Relaxed structures: C8H6S2

In C8H6S2, every S atom was replaced by O, Se or Te. Each began in the structure of C8H6S2, and the atoms and the lattice relaxed within its symmetry.

C8H6S2 (P21/c), relaxed in r2SCAN+D3(BJ):
{"group": "P2_1/c", "cell": {"a": 8.33, "b": 5.81, "c": 7.975, "beta": 108.54}, "sites": [["C", "4e", 0.0788, 0.5242, 0.0678], ["C", "4e", 0.1236, 0.7146, 0.1758], ["C", "4e", 0.29, 0.7019, 0.2956], ["C", "4e", 0.3714, 0.5033, 0.2778], ["H", "4e", 0.0391, 0.6416, 0.6689], ["H", "4e", 0.3469, 0.6654, 0.8912], ["H", "4e", 0.4977, 0.0527, 0.8508], ["S", "4e", 0.2449, 0.1704, 0.6158]]}

C8H6S2 (P21/c), relaxed in rVV10:
{"group": "P2_1/c", "cell": {"a": 8.388, "b": 5.747, "c": 7.989, "beta": 108.49}, "sites": [["C", "4e", 0.0786, 0.5245, 0.0679], ["C", "4e", 0.1235, 0.7173, 0.177], ["C", "4e", 0.2898, 0.7048, 0.2969], ["C", "4e", 0.3717, 0.5037, 0.2785], ["H", "4e", 0.0391, 0.6366, 0.6709], ["H", "4e", 0.3462, 0.6601, 0.8929], ["H", "4e", 0.4981, 0.0528, 0.8511], ["S", "4e", 0.2454, 0.1738, 0.6149]]}

C8H6S2 (P21/c), relaxed in r2SCAN+rVV10:
{"group": "P2_1/c", "cell": {"a": 8.322, "b": 5.807, "c": 7.925, "beta": 108.37}, "sites": [["C", "4e", 0.0789, 0.5243, 0.0678], ["C", "4e", 0.124, 0.715, 0.1761], ["C", "4e", 0.2905, 0.7021, 0.2959], ["C", "4e", 0.3718, 0.5032, 0.2776], ["H", "4e", 0.0396, 0.6407, 0.6693], ["H", "4e", 0.3478, 0.6647, 0.8918], ["H", "4e", 0.4983, 0.053, 0.8506], ["S", "4e", 0.2447, 0.1707, 0.6154]]}

C8H6S2 (P21/c), relaxed in HSE06+D3(BJ):
{"group": "P2_1/c", "cell": {"a": 8.41, "b": 5.769, "c": 8.022, "beta": 109.04}, "sites": [["C", "4e", 0.0787, 0.5242, 0.068], ["C", "4e", 0.1228, 0.7144, 0.1761], ["C", "4e", 0.2887, 0.7021, 0.2954], ["C", "4e", 0.3693, 0.5039, 0.2764], ["H", "4e", 0.0387, 0.6418, 0.6702], ["H", "4e", 0.3452, 0.6649, 0.8914], ["H", "4e", 0.4954, 0.0517, 0.8487], ["S", "4e", 0.2436, 0.1695, 0.6143]]}

C8H6O2 (P21/c), relaxed in rVV10:
{"group": "P2_1/c", "cell": {"a": 7.568, "b": 5.128, "c": 9.063, "beta": 115.99}, "sites": [["C", "4e", 0.0731, 0.5568, 0.0737], ["C", "4e", 0.079, 0.721, 0.6608], ["C", "4e", 0.2676, 0.7183, 0.7998], ["C", "4e", 0.3648, 0.5631, 0.289], ["H", "4e", 0.0372, 0.0778, 0.8712], ["H", "4e", 0.3235, 0.5706, 0.895], ["H", "4e", 0.4893, 0.5142, 0.6393], ["O", "4e", 0.2483, 0.0782, 0.6507]]}

C8H6O2 (P21/c), relaxed in r2SCAN+rVV10:
{"group": "P2_1/c", "cell": {"a": 7.427, "b": 5.121, "c": 9.056, "beta": 115.33}, "sites": [["C", "4e", 0.073, 0.5539, 0.074], ["C", "4e", 0.0801, 0.7246, 0.6607], ["C", "4e", 0.2675, 0.7295, 0.7999], ["C", "4e", 0.3614, 0.5486, 0.2887], ["H", "4e", 0.0344, 0.0776, 0.8718], ["H", "4e", 0.325, 0.5842, 0.8952], ["H", "4e", 0.4941, 0.5345, 0.6393], ["O", "4e", 0.2446, 0.0864, 0.651]]}

C8H6Se2 (P21/c), relaxed in r2SCAN+D3(BJ):
{"group": "P2_1/c", "cell": {"a": 9.172, "b": 5.788, "c": 7.859, "beta": 112.48}, "sites": [["C", "4e", 0.0791, 0.5175, 0.0648], ["C", "4e", 0.1385, 0.6949, 0.1884], ["C", "4e", 0.3019, 0.6824, 0.2976], ["C", "4e", 0.3777, 0.0044, 0.7644], ["H", "4e", 0.0648, 0.6648, 0.7004], ["H", "4e", 0.3615, 0.6883, 0.9003], ["H", "4e", 0.4999, 0.5527, 0.6685], ["Se", "4e", 0.2408, 0.1934, 0.582]]}

C8H6Se2 (P21/c), relaxed in rVV10:
{"group": "P2_1/c", "cell": {"a": 9.383, "b": 5.694, "c": 7.835, "beta": 113.22}, "sites": [["C", "4e", 0.079, 0.516, 0.0644], ["C", "4e", 0.1422, 0.6941, 0.1918], ["C", "4e", 0.3048, 0.6795, 0.2988], ["C", "4e", 0.3776, 0.0102, 0.7609], ["H", "4e", 0.0717, 0.6622, 0.7082], ["H", "4e", 0.366, 0.6899, 0.904], ["H", "4e", 0.4989, 0.0604, 0.826], ["Se", "4e", 0.2375, 0.202, 0.5736]]}

C8H6Se2 (P21/c), relaxed in r2SCAN+rVV10:
{"group": "P2_1/c", "cell": {"a": 9.188, "b": 5.77, "c": 7.82, "beta": 112.55}, "sites": [["C", "4e", 0.0792, 0.5173, 0.0648], ["C", "4e", 0.1392, 0.695, 0.1892], ["C", "4e", 0.3027, 0.6823, 0.298], ["C", "4e", 0.378, 0.005, 0.7637], ["H", "4e", 0.0659, 0.6639, 0.7019], ["H", "4e", 0.3629, 0.688, 0.9014], ["H", "4e", 0.4996, 0.5537, 0.6696], ["Se", "4e", 0.2402, 0.1942, 0.5805]]}

C8H6Se2 (P21/c), relaxed in HSE06+D3(BJ):
{"group": "P2_1/c", "cell": {"a": 9.185, "b": 5.745, "c": 7.853, "beta": 112.37}, "sites": [["C", "4e", 0.0791, 0.5169, 0.0649], ["C", "4e", 0.1377, 0.6946, 0.1882], ["C", "4e", 0.3008, 0.6817, 0.2972], ["C", "4e", 0.3756, 0.0059, 0.7631], ["H", "4e", 0.0644, 0.6641, 0.7009], ["H", "4e", 0.3601, 0.6885, 0.9002], ["H", "4e", 0.4977, 0.0544, 0.8299], ["Se", "4e", 0.2393, 0.1944, 0.5811]]}

C8H6Te2 (P21/c), relaxed in r2SCAN+D3(BJ):
{"group": "P2_1/c", "cell": {"a": 9.588, "b": 5.877, "c": 8.181, "beta": 111.3}, "sites": [["C", "4e", 0.079, 0.0095, 0.5212], ["C", "4e", 0.1544, 0.1705, 0.4633], ["C", "4e", 0.3129, 0.1593, 0.523], ["C", "4e", 0.3827, 0.512, 0.1355], ["H", "4e", 0.0942, 0.1959, 0.8735], ["H", "4e", 0.3752, 0.2169, 0.9784], ["H", "4e", 0.4985, 0.0457, 0.3106], ["Te", "4e", 0.2321, 0.7157, 0.1919]]}

C8H6Te2 (P21/c), relaxed in rVV10:
{"group": "P2_1/c", "cell": {"a": 9.636, "b": 5.805, "c": 8.173, "beta": 110.94}, "sites": [["C", "4e", 0.0787, 0.0097, 0.5211], ["C", "4e", 0.155, 0.173, 0.4634], ["C", "4e", 0.3133, 0.162, 0.5232], ["C", "4e", 0.3831, 0.5119, 0.1363], ["H", "4e", 0.0956, 0.1908, 0.8729], ["H", "4e", 0.3755, 0.2116, 0.9777], ["H", "4e", 0.4982, 0.0461, 0.3094], ["Te", "4e", 0.2319, 0.7222, 0.1947]]}

C8H6Te2 (P21/c), relaxed in r2SCAN+rVV10:
{"group": "P2_1/c", "cell": {"a": 9.579, "b": 5.861, "c": 8.149, "beta": 111.32}, "sites": [["C", "4e", 0.079, 0.0094, 0.5211], ["C", "4e", 0.1545, 0.1709, 0.4631], ["C", "4e", 0.3132, 0.1595, 0.5228], ["C", "4e", 0.3831, 0.5126, 0.1356], ["H", "4e", 0.0943, 0.1947, 0.8729], ["H", "4e", 0.3756, 0.2162, 0.9779], ["H", "4e", 0.4979, 0.047, 0.3106], ["Te", "4e", 0.2322, 0.7168, 0.1921]]}

C8H6Te2 (P21/c), relaxed in HSE06+D3(BJ):
{"group": "P2_1/c", "cell": {"a": 9.552, "b": 5.788, "c": 8.059, "beta": 110.92}, "sites": [["C", "4e", 0.0793, 0.0093, 0.5217], ["C", "4e", 0.1546, 0.1724, 0.4632], ["C", "4e", 0.3134, 0.161, 0.5238], ["C", "4e", 0.3817, 0.5124, 0.1375], ["H", "4e", 0.095, 0.1922, 0.872], ["H", "4e", 0.3762, 0.2136, 0.9785], ["H", "4e", 0.4994, 0.0466, 0.3073], ["Te", "4e", 0.2305, 0.7186, 0.1933]]}

C8H6Se2 (P21/c), held on the lattice of C8H6S2, relaxed in r2SCAN+D3(BJ):
{"group": "P2_1/c", "cell": {"a": 8.321, "b": 5.811, "c": 7.98, "beta": 108.47}, "sites": [["C", "4e", 0.0792, 0.5191, 0.067], ["C", "4e", 0.1288, 0.7012, 0.1817], ["C", "4e", 0.2958, 0.6875, 0.301], ["C", "4e", 0.3834, 0.0045, 0.784], ["H", "4e", 0.0457, 0.6549, 0.6806], ["H", "4e", 0.3492, 0.6799, 0.8982], ["H", "4e", 0.4903, 0.556, 0.6399], ["Se", "4e", 0.2551, 0.1972, 0.6068]]}

C8H6Se2 (P21/c), held on the lattice of C8H6S2, relaxed in rVV10:
{"group": "P2_1/c", "cell": {"a": 8.366, "b": 5.748, "c": 8.006, "beta": 108.39}, "sites": [["C", "4e", 0.0788, 0.5191, 0.0672], ["C", "4e", 0.1285, 0.7029, 0.1831], ["C", "4e", 0.2955, 0.6892, 0.3028], ["C", "4e", 0.384, 0.0049, 0.7854], ["H", "4e", 0.0453, 0.6509, 0.6831], ["H", "4e", 0.348, 0.676, 0.9006], ["H", "4e", 0.4896, 0.5573, 0.6384], ["Se", "4e", 0.2564, 0.2025, 0.6055]]}

C8H6Se2 (P21/c), held on the lattice of C8H6S2, relaxed in r2SCAN+rVV10:
{"group": "P2_1/c", "cell": {"a": 8.305, "b": 5.806, "c": 7.941, "beta": 108.31}, "sites": [["C", "4e", 0.0793, 0.5191, 0.067], ["C", "4e", 0.1291, 0.7014, 0.1821], ["C", "4e", 0.2964, 0.6874, 0.3014], ["C", "4e", 0.384, 0.0049, 0.7839], ["H", "4e", 0.0459, 0.6543, 0.6813], ["H", "4e", 0.3501, 0.6798, 0.8991], ["H", "4e", 0.4895, 0.5569, 0.64], ["Se", "4e", 0.2551, 0.1976, 0.6062]]}

C8H6Se2 (P21/c), held on the lattice of C8H6S2, relaxed in HSE06+D3(BJ):
{"group": "P2_1/c", "cell": {"a": 8.375, "b": 5.786, "c": 8.027, "beta": 108.79}, "sites": [["C", "4e", 0.0792, 0.5189, 0.0673], ["C", "4e", 0.1275, 0.7003, 0.1817], ["C", "4e", 0.294, 0.6873, 0.301], ["C", "4e", 0.3812, 0.0037, 0.7831], ["H", "4e", 0.0443, 0.6562, 0.6814], ["H", "4e", 0.3466, 0.6802, 0.8985], ["H", "4e", 0.4925, 0.554, 0.6412], ["Se", "4e", 0.2544, 0.1956, 0.6059]]}
